Relaxed structures: AlNbO4

The amount of Cd in AlNbO4 was varied, by putting it in place of one Nb atom in cells of 36 and 24 atoms. In each cell the atoms and the lattice relaxed.

Cd substituting for Nb in AlNbO4 (C2/m), 16.7% Cd, spin-polarized, relaxed in r2SCAN:
36
Lattice="2.0029 -3.7958 -6.2483 -4.1082 1.8941 -6.237 6.0823 5.6589 0.0033" pbc="T T T"
O 1.646 1.886 -10.69
Al -0.262 -1.891 -10.481
O 3.988 3.778 -10.321
O 0.087 -0.001 -10.238
O 1.798 3.813 -8.753
O -0.044 -1.889 -8.518
O 2.017 0.02 -8.514
O -0.18 1.92 -8.507
Al 0.18 0.018 -8.241
Al 0.122 3.769 -8.153
O -1.689 0.094 -8.055
O 4.408 1.764 -8.082
Nb 3.779 -0.012 -7.851
Nb -2.318 1.884 -7.872
Cd 3.772 3.761 -7.931
O 0.376 0.042 -6.396
O 6.45 1.888 -6.412
O 0.365 3.769 -6.362
O 3.62 -0.06 -6.063
O -2.415 1.926 -6.074
O 3.4 3.36 -5.823
Nb 0.201 0.012 -4.61
Nb 6.329 1.886 -4.607
Nb 0.184 3.805 -4.567
O 5.703 3.787 -4.499
O -0.329 1.902 -4.386
Al 3.802 -0.045 -4.234
O 4.121 1.87 -4.092
Al 3.83 3.814 -4.093
O 1.961 -0.011 -3.975
O 1.959 3.813 -3.956
O 4.165 5.667 -4.007
O 0.02 -0.03 -2.274
O 3.932 3.751 -2.221
Al 4.275 5.675 -1.982
O 2.336 1.893 -1.835

Cd substituting for Nb in AlNbO4 (C2/m), 16.7% Cd, spin-polarized, relaxed in PBEsol (doubtful):
36
Lattice="1.9906 -3.8115 -6.2246 -4.1238 1.8777 -6.2117 6.094 5.6671 0.0283" pbc="T T T"
O 1.622 1.865 -10.641
Al -0.285 -1.912 -10.43
O 3.97 3.761 -10.258
O 0.068 -0.021 -10.193
O 1.821 3.771 -8.683
O -0.075 -1.912 -8.476
O 2.013 -0.006 -8.483
O -0.202 1.891 -8.461
Al 0.164 -0.017 -8.201
Al 0.119 3.747 -8.131
O -1.715 0.065 -7.997
O 4.39 1.743 -8.037
Cd 3.773 3.74 -7.868
Nb 3.775 -0.043 -7.821
Nb -2.33 1.864 -7.846
O 0.376 0.029 -6.36
O 6.447 1.884 -6.357
O 0.33 3.758 -6.33
O 3.605 -0.083 -6.036
O -2.431 1.926 -6.048
O 3.368 3.319 -5.764
Nb 0.194 0.009 -4.574
Nb 6.315 1.886 -4.549
Nb 0.162 3.802 -4.54
O -0.334 1.898 -4.362
O 5.722 3.793 -4.443
Al 3.799 -0.038 -4.21
O 4.137 1.879 -4.064
Al 3.843 3.818 -4.07
O 4.174 5.671 -3.975
O 1.956 -0.01 -3.943
O 1.956 3.829 -3.946
O 0.02 -0.035 -2.263
O 3.929 3.755 -2.192
Al 4.278 5.686 -1.95
O 2.338 1.887 -1.84

Cd substituting for Nb in AlNbO4 (C2/m), 25% Cd, spin-polarized, relaxed in r2SCAN:
24
Lattice="-6.1005 1.8321 -0.0436 2.0016 3.8439 -6.4198 1.9486 -3.6561 -6.3222" pbc="T T T"
Nb 2.198 0.115 -11.165
Al -0.337 2.023 -10.79
O -0.043 0.109 -10.744
O -2.179 1.996 -10.562
O 1.62 0.285 -8.988
O -0.035 1.894 -8.841
O -1.621 3.924 -8.293
Al 0.022 0.116 -8.191
O -1.788 0.036 -8.144
Cd -2.551 2.021 -8.116
O 0.418 3.689 -6.636
O 0.427 0.129 -6.44
O -2.535 -1.787 -6.194
O -2.567 2.165 -5.931
O -0.364 -1.846 -4.633
Nb 0.231 0.013 -4.633
O -0.328 1.906 -4.48
Al -2.233 1.86 -4.153
O -1.898 0.017 -4.059
O -4.101 1.837 -4.068
O 0.044 -0.007 -2.358
O -2.104 1.935 -2.29
Al -1.784 -0.042 -2.052
Nb -4.296 1.852 -1.665

Cd substituting for Nb in AlNbO4 (C2/m), 25% Cd, spin-polarized, relaxed in PBEsol:
24
Lattice="-6.1111 1.8384 -0.0407 2.0044 3.8464 -6.3598 1.9536 -3.6719 -6.2704" pbc="T T T"
Nb 2.19 0.099 -11.029
Al -0.333 1.987 -10.679
O -0.02 0.09 -10.626
O -2.179 1.978 -10.444
O 1.695 0.262 -8.872
O -0.029 1.908 -8.736
Al 0.049 0.106 -8.178
O -1.625 3.933 -8.218
O -1.779 0.028 -8.114
Cd -2.479 2.016 -8.008
O 0.418 3.714 -6.557
O 0.379 0.104 -6.402
O -2.543 -1.783 -6.145
O -2.702 2.212 -5.883
O -0.368 -1.86 -4.575
Nb 0.206 0 -4.606
O -0.325 1.896 -4.448
Al -2.234 1.87 -4.154
O -1.897 0.013 -4.04
O -4.12 1.818 -4.037
O 0.052 0 -2.336
O -2.115 1.927 -2.273
Al -1.78 -0.033 -2.03
Nb -4.299 1.867 -1.66

Cd substituting for Nb in AlNbO4 (C2/m), 25% Cd, spin-polarized, relaxed in HSE06:
24
Lattice="-6.0902 1.8221 -0.0401 2.0093 3.8472 -6.4263 1.9477 -3.6405 -6.32" pbc="T T T"
Nb 2.205 0.125 -11.182
O -0.04 0.12 -10.767
Al -0.327 2.042 -10.802
O -2.175 2.003 -10.588
O 1.607 0.296 -8.986
O -0.013 1.883 -8.866
O -1.603 3.936 -8.302
Al 0.014 0.13 -8.167
O -1.79 0.048 -8.13
Cd -2.539 2.04 -8.126
O 0.422 3.671 -6.638
O 0.426 0.137 -6.418
O -2.519 -1.777 -6.203
O -2.501 2.178 -5.925
O -0.35 -1.844 -4.633
Nb 0.236 0.018 -4.619
O -0.319 1.909 -4.472
O -1.886 0.018 -4.054
O -4.1 1.839 -4.062
Al -2.231 1.849 -4.137
O 0.05 -0.004 -2.355
O -2.108 1.941 -2.286
Al -1.778 -0.063 -2.052
Nb -4.281 1.851 -1.666
